Computed properties of PdPtMn2 (F-43m)

This crystal was modelled from FeCoNi2 (F-43m; itself made from Ni3Fe by substitution) by replacing Co by Pt, then replacing Ni by Mn, then replacing Fe by Pd.

GPAW relaxed the cell in PBEsol, with GPAW's PBE PAW data sets, plane waves to 550 eV, Gaussian smearing of 0.1 eV. That geometry also served for rSCAN (VASP). A copy was also relaxed with the machine-learned potential MACE-MPA-0.

Computing times, on virtual CPUs of a shared server
Method | k-points | One run
PBEsol (GPAW) | 12×12×12 | 3.2 min on 2 CPUs
rSCAN (VASP) | 12×12×12 | not given
MACE-MPA-0 | n/a | under 1 s on 1 CPU
One run is the wall time to compute the 4-atom cell from scratch, at fixed geometry with those k-points, plus any analysis of its bands, orbitals and charges, which differs between methods.

A machine-learned potential finds that this structure, once disturbed, distorts and gains at least 130 meV per atom. The density of states is a broadened average over interpolated bands, and can be 20% or more from the value at the Fermi level itself. The formation energy's elemental references include antiferromagnetic fcc Mn. Bulk PdPtMn2 was computed with parallel spins. At its relaxed geometry under PBEsol, one antiparallel start ends about 300 meV per magnetic atom lower, so the moment, gap and stability given are not the ground state's.

data_PdPtMn2
_symmetry_space_group_name_H-M 'F-43m'
_symmetry_Int_Tables_number 216
_cell_length_a 6.119
_cell_length_b 6.119
_cell_length_c 6.119
_cell_angle_alpha 90
_cell_angle_beta 90
_cell_angle_gamma 90
loop_
_atom_site_label
_atom_site_fract_x
_atom_site_fract_y
_atom_site_fract_z
Pd1 0 0 0
Pt1 0.25 0.25 0.25
Mn1 0.25 0.25 0.75
Mn2 0 0 0.5

Property | Method and value
Formation energy (eV/atom) | PBEsol gives 0.094, MACE-MPA-0 gives −0.097
Spin moment per atom (μB) | PBEsol gives 1.90, rSCAN gives 2.17
Volume per atom (Å³) | PBEsol gives 14.32, MACE-MPA-0 gives 15.06
Density of states at E_F (states/eV per atom) | PBEsol gives 1.17, rSCAN gives 0.68

It has no band gap in PBEsol.

A sample of this composition has been made, with a cell that fits P4/mmm (Kumar et al., 2018).

At 0 K, MACE-MPA-0 finds it unstable against strain. In PBEsol it is unstable against its elements.